Relaxed structures: Nb5MoC3N3

One point defect at a time was put into Nb5MoC3N3: N vacancy (site 3 of 3); Nb vacancy (site 1 of 5). The perfect cell has 48 atoms. Its lattice was held, and the atoms relaxed.

Nb5MoC3N3 (P3m1), relaxed in r2SCAN:
{"group": "P3m1", "cell": {"a": 3.003, "c": 16.517}, "sites": [["C", "1b", "1/3", "2/3", 0.1669], ["C", "1b", "1/3", "2/3", 0.5037], ["C", "1b", "1/3", "2/3", 0.8326], ["Mo", "1c", "2/3", "1/3", 0.5821], ["N", "1b", "1/3", "2/3", 0.3338], ["N", "1b", "1/3", "2/3", 0.6631], ["N", "1b", "1/3", "2/3", 0.9998], ["Nb", "1a", 0, 0, 0.0852], ["Nb", "1a", 0, 0, 0.4173], ["Nb", "1a", 0, 0, 0.7522], ["Nb", "1c", "2/3", "1/3", 0.2486], ["Nb", "1c", "2/3", "1/3", 0.9146]]}

Nb5MoC3N3 (P3m1), relaxed in PBEsol:
{"group": "P3m1", "cell": {"a": 2.988, "c": 16.349}, "sites": [["C", "1a", 0, 0, 0.167], ["C", "1a", 0, 0, 0.5036], ["C", "1a", 0, 0, 0.8325], ["Mo", "1b", "1/3", "2/3", 0.5823], ["N", "1a", 0, 0, 0.3341], ["N", "1a", 0, 0, 0.6632], ["N", "1a", 0, 0, 0.9998], ["Nb", "1b", "1/3", "2/3", 0.2491], ["Nb", "1b", "1/3", "2/3", 0.9148], ["Nb", "1c", "2/3", "1/3", 0.0848], ["Nb", "1c", "2/3", "1/3", 0.4173], ["Nb", "1c", "2/3", "1/3", 0.7517]]}

A neutral N vacancy (site 3 of 3) in Nb5MoC3N3 (P3m1), 48-atom cell, relaxed in r2SCAN:
{"group": "P3m1", "cell": {"a": 6.007, "c": 16.517}, "sites": [["C", "1a", 0, 0, 0.1673], ["C", "1a", 0, 0, 0.4988], ["C", "1a", 0, 0, 0.8299], ["C", "3d", 0.0015, 0.5007, 0.8326], ["C", "3d", 0.5, 0, 0.1674], ["C", "3d", 0.5001, 0.0002, 0.4971], ["Mo", "1c", "2/3", "1/3", 0.4184], ["Mo", "3d", 0.1664, 0.3328, 0.4192], ["N", "1a", 0, 0, 0.3377], ["N", "1a", 0, 0, 0.9998], ["N", "3d", 0.0003, 0.5001, 0.3374], ["N", "3d", 0.5, 0.0001, 0.9996], ["N", "3d", 0.5007, 0.0015, 0.666], ["Nb", "1b", "1/3", "2/3", 0.2483], ["Nb", "1b", "1/3", "2/3", 0.5834], ["Nb", "1b", "1/3", "2/3", 0.9146], ["Nb", "1c", "2/3", "1/3", 0.0849], ["Nb", "1c", "2/3", "1/3", 0.7503], ["Nb", "3d", 0.167, 0.334, 0.0852], ["Nb", "3d", 0.1678, 0.3355, 0.7506], ["Nb", "3d", 0.3313, 0.1657, 0.9135], ["Nb", "3d", 0.3333, 0.1667, 0.248], ["Nb", "3d", 0.3356, 0.1678, 0.5835]]}

A neutral N vacancy (site 3 of 3) in Nb5MoC3N3 (P3m1), 48-atom cell, relaxed in PBEsol:
{"group": "P3m1", "cell": {"a": 5.976, "c": 16.349}, "sites": [["C", "1b", "1/3", "2/3", 0.1674], ["C", "1b", "1/3", "2/3", 0.4991], ["C", "1b", "1/3", "2/3", 0.8298], ["C", "3d", 0.3325, 0.1663, 0.4971], ["C", "3d", 0.3333, 0.1667, 0.1675], ["C", "3d", 0.335, 0.1675, 0.8326], ["Mo", "1a", 0, 0, 0.4179], ["Mo", "3d", 0.0006, 0.5003, 0.4191], ["N", "1b", "1/3", "2/3", 0.3376], ["N", "1b", "1/3", "2/3", 0.9997], ["N", "3d", 0.3319, 0.166, 0.6658], ["N", "3d", 0.3332, 0.1666, 0.9997], ["N", "3d", 0.3339, 0.1669, 0.3373], ["Nb", "1a", 0, 0, 0.0848], ["Nb", "1a", 0, 0, 0.7499], ["Nb", "1c", "2/3", "1/3", 0.2488], ["Nb", "1c", "2/3", "1/3", 0.5833], ["Nb", "1c", "2/3", "1/3", 0.915], ["Nb", "3d", 0.1655, 0.331, 0.5834], ["Nb", "3d", 0.1667, 0.3334, 0.2485], ["Nb", "3d", 0.1675, 0.3349, 0.9138], ["Nb", "3d", 0.5002, 0.0005, 0.0851], ["Nb", "3d", 0.5012, 0.0024, 0.7502]]}

A neutral Nb vacancy (site 1 of 5) in Nb5MoC3N3 (P3m1), 48-atom cell, relaxed in r2SCAN:
{"group": "P3m1", "cell": {"a": 6.007, "c": 16.517}, "sites": [["C", "1a", 0, 0, 0.1695], ["C", "1a", 0, 0, 0.4936], ["C", "1a", 0, 0, 0.8335], ["C", "3d", 0.0041, 0.502, 0.4956], ["C", "3d", 0.5001, 0.0001, 0.8336], ["C", "3d", 0.5026, 0.0053, 0.1677], ["Mo", "1c", "2/3", "1/3", 0.4205], ["Mo", "3d", 0.1673, 0.3346, 0.4144], ["N", "1a", 0, 0, 0.0011], ["N", "1a", 0, 0, 0.3331], ["N", "1a", 0, 0, 0.6656], ["N", "3d", 0.0039, 0.502, 0.0014], ["N", "3d", 0.5002, 0.0003, 0.6657], ["N", "3d", 0.5095, 0.0189, 0.3395], ["Nb", "1b", "1/3", "2/3", 0.5816], ["Nb", "1b", "1/3", "2/3", 0.9159], ["Nb", "1c", "2/3", "1/3", 0.0832], ["Nb", "1c", "2/3", "1/3", 0.7515], ["Nb", "3d", 0.167, 0.334, 0.7517], ["Nb", "3d", 0.1677, 0.3354, 0.0887], ["Nb", "3d", 0.3319, 0.1659, 0.5816], ["Nb", "3d", 0.3324, 0.1662, 0.9158], ["Nb", "3d", 0.3481, 0.1741, 0.2452]]}

A neutral Nb vacancy (site 1 of 5) in Nb5MoC3N3 (P3m1), 48-atom cell, relaxed in PBEsol:
{"group": "P3m1", "cell": {"a": 5.976, "c": 16.349}, "sites": [["C", "1a", 0, 0, 0.1694], ["C", "1a", 0, 0, 0.4939], ["C", "1a", 0, 0, 0.8334], ["C", "3d", 0.0042, 0.5021, 0.4959], ["C", "3d", 0.5001, 0.0002, 0.8336], ["C", "3d", 0.5018, 0.0036, 0.1677], ["Mo", "1c", "2/3", "1/3", 0.4204], ["Mo", "3d", 0.1673, 0.3347, 0.4143], ["N", "1a", 0, 0, 0.0012], ["N", "1a", 0, 0, 0.3334], ["N", "1a", 0, 0, 0.6654], ["N", "3d", 0.0039, 0.502, 0.0014], ["N", "3d", 0.5002, 0.0004, 0.6656], ["N", "3d", 0.5087, 0.0173, 0.3394], ["Nb", "1b", "1/3", "2/3", 0.582], ["Nb", "1b", "1/3", "2/3", 0.9161], ["Nb", "1c", "2/3", "1/3", 0.0832], ["Nb", "1c", "2/3", "1/3", 0.751], ["Nb", "3d", 0.1669, 0.3337, 0.7512], ["Nb", "3d", 0.1676, 0.3352, 0.0883], ["Nb", "3d", 0.3322, 0.1661, 0.5818], ["Nb", "3d", 0.3326, 0.1663, 0.9161], ["Nb", "3d", 0.3466, 0.1733, 0.2457]]}
